Relaxed structures: MgTe

In MgTe, a fraction x of the Te atoms was replaced by S. Every composition used one cell of 8 atoms with 4 of these sites, and the atoms and the lattice relaxed.

MgTe (F-43m), relaxed in AM05 (Quantum ESPRESSO):
{"group": "F-43m", "cell": {"a": 6.471}, "sites": [["Mg", "4a", 0, 0, 0], ["Te", "4d", 0.25, 0.25, 0.75]]}

MgTe (F-43m), relaxed in vdW-DF3-opt2 (Quantum ESPRESSO):
{"group": "F-43m", "cell": {"a": 6.465}, "sites": [["Mg", "4a", 0, 0, 0], ["Te", "4d", 0.25, 0.25, 0.75]]}

MgTe (F-43m), relaxed in vdW-DF2 (SIESTA):
{"group": "F-43m", "cell": {"a": 6.62}, "sites": [["Mg", "4a", 0, 0, 0], ["Te", "4d", 0.25, 0.25, 0.75]]}

Mg4Te3S (P-43m), relaxed in PBEsol (VASP):
{"group": "P-43m", "cell": {"a": 6.235}, "sites": [["Mg", "4e", 0.2317, 0.2317, 0.2317], ["S", "1a", 0, 0, 0], ["Te", "3c", 0, 0.5, 0.5]]}

Mg4Te3S (P-43m), relaxed in AM05 (Quantum ESPRESSO):
{"group": "P-43m", "cell": {"a": 6.263}, "sites": [["Mg", "4e", 0.232, 0.232, 0.232], ["S", "1a", 0, 0, 0], ["Te", "3c", 0, 0.5, 0.5]]}

Mg4Te3S (P-43m), relaxed in vdW-DF3-opt2 (Quantum ESPRESSO):
{"group": "P-43m", "cell": {"a": 6.259}, "sites": [["Mg", "4e", 0.232, 0.232, 0.232], ["S", "1a", 0, 0, 0], ["Te", "3c", 0, 0.5, 0.5]]}

Mg4Te3S (P-43m), relaxed in vdW-DF2 (SIESTA):
{"group": "P-43m", "cell": {"a": 6.415}, "sites": [["Mg", "4e", 0.2332, 0.2332, 0.2332], ["S", "1a", 0, 0, 0], ["Te", "3c", 0, 0.5, 0.5]]}

Mg2TeS (P-4m2), relaxed in r2SCAN (VASP):
{"group": "P-4m2", "cell": {"a": 4.296, "c": 5.995}, "sites": [["Mg", "2g", 0, 0.5, 0.2859], ["S", "1d", 0, 0, 0.5], ["Te", "1b", 0.5, 0.5, 0]]}

Mg2TeS (P-4m2), relaxed in AM05 (Quantum ESPRESSO):
{"group": "P-4m2", "cell": {"a": 4.307, "c": 6.0}, "sites": [["Mg", "2g", 0, 0.5, 0.2859], ["S", "1d", 0, 0, 0.5], ["Te", "1b", 0.5, 0.5, 0]]}

Mg2TeS (P-4m2), relaxed in vdW-DF3-opt2 (Quantum ESPRESSO):
{"group": "P-4m2", "cell": {"a": 4.303, "c": 6.0}, "sites": [["Mg", "2g", 0, 0.5, 0.2858], ["S", "1d", 0, 0, 0.5], ["Te", "1b", 0.5, 0.5, 0]]}

Mg2TeS (P-4m2), relaxed in vdW-DF2 (SIESTA):
{"group": "P-4m2", "cell": {"a": 4.398, "c": 6.177}, "sites": [["Mg", "2g", 0, 0.5, 0.2826], ["S", "1d", 0, 0, 0.5], ["Te", "1b", 0.5, 0.5, 0]]}

Mg4TeS3 (P-43m), relaxed in PBEsol (VASP):
{"group": "P-43m", "cell": {"a": 5.843}, "sites": [["Mg", "4e", 0.2334, 0.2334, 0.7666], ["S", "3d", 0, 0, 0.5], ["Te", "1b", 0.5, 0.5, 0.5]]}

Mg4TeS3 (P-43m), relaxed in AM05 (Quantum ESPRESSO):
{"group": "P-43m", "cell": {"a": 5.866}, "sites": [["Mg", "4e", 0.2336, 0.2336, 0.7664], ["S", "3d", 0, 0, 0.5], ["Te", "1b", 0.5, 0.5, 0.5]]}

Mg4TeS3 (P-43m), relaxed in vdW-DF3-opt2 (Quantum ESPRESSO):
{"group": "P-43m", "cell": {"a": 5.862}, "sites": [["Mg", "4e", 0.2336, 0.2336, 0.7664], ["S", "3d", 0, 0, 0.5], ["Te", "1b", 0.5, 0.5, 0.5]]}

Mg4TeS3 (P-43m), relaxed in vdW-DF2 (SIESTA):
{"group": "P-43m", "cell": {"a": 5.995}, "sites": [["Mg", "4e", 0.2348, 0.2348, 0.7652], ["S", "3d", 0, 0, 0.5], ["Te", "1b", 0.5, 0.5, 0.5]]}

MgS (F-43m), relaxed in AM05 (Quantum ESPRESSO):
{"group": "F-43m", "cell": {"a": 5.67}, "sites": [["Mg", "4a", 0, 0, 0], ["S", "4d", 0.25, 0.25, 0.75]]}

MgS (F-43m), relaxed in vdW-DF3-opt2 (Quantum ESPRESSO):
{"group": "F-43m", "cell": {"a": 5.664}, "sites": [["Mg", "4a", 0, 0, 0], ["S", "4d", 0.25, 0.25, 0.75]]}

MgS (F-43m), relaxed in vdW-DF2 (SIESTA):
{"group": "F-43m", "cell": {"a": 5.787}, "sites": [["Mg", "4a", 0, 0, 0], ["S", "4d", 0.25, 0.25, 0.75]]}
